Crystal record: TaRu2Co3 (P3m1)

This crystal was modelled from MoRu2Co3 (P3m1; itself made from Ru by substitution) by replacing Mo by Ta.

Structure relaxed by PBEsol in the program VASP. Relaxed separately: the machine-learned potential MACE-MPA-0.

Computing times, on virtual CPUs of a shared server
Method | k-points | One run
PBEsol (VASP) | 15×15×3 | 2.3 min on 4 CPUs
MACE-MPA-0 | n/a | under 1 s on 1 CPU
One run is the wall time to compute the 6-atom cell from scratch, at fixed geometry with those k-points, plus any analysis of its bands, orbitals and charges, which differs between methods.

The density of states is a broadened average over interpolated bands, and can be 20% or more from the value at the Fermi level itself. The spins were started parallel, and another order may lie lower. The k-mesh alone can make changes of about 3% in the density of states, so its trend here is hardly resolved.

data_TaRu2Co3
_symmetry_space_group_name_H-M 'P3m1'
_symmetry_Int_Tables_number 156
_cell_length_a 2.665
_cell_length_b 2.665
_cell_length_c 12.338
_cell_angle_alpha 90
_cell_angle_beta 90
_cell_angle_gamma 120
loop_
_atom_site_label
_atom_site_fract_x
_atom_site_fract_y
_atom_site_fract_z
Co1 0 0 0.102
Co2 0.3333 0.6667 0.253
Co3 0.3333 0.6667 0.5732
Ta1 0.3333 0.6667 0.9254
Ru1 0 0 0.4129
Ru2 0 0 0.7335

Property | PBEsol | MACE-MPA-0
Formation energy (eV/atom) | 0.198 | 0.168
Spin moment per atom (μB) | 0.51 | n/a
Volume per atom (Å³) | 12.65 | 13.19
Bulk modulus (GPa) | n/a | 214
Density of states at E_F (states/eV per atom) | 1.12 | n/a

It has no band gap in PBEsol, and the states at the Fermi level are mainly Co d and Ru d.

At 0 K, MACE-MPA-0 finds no imaginary vibration at the zone centre. In PBEsol it is unstable against its elements.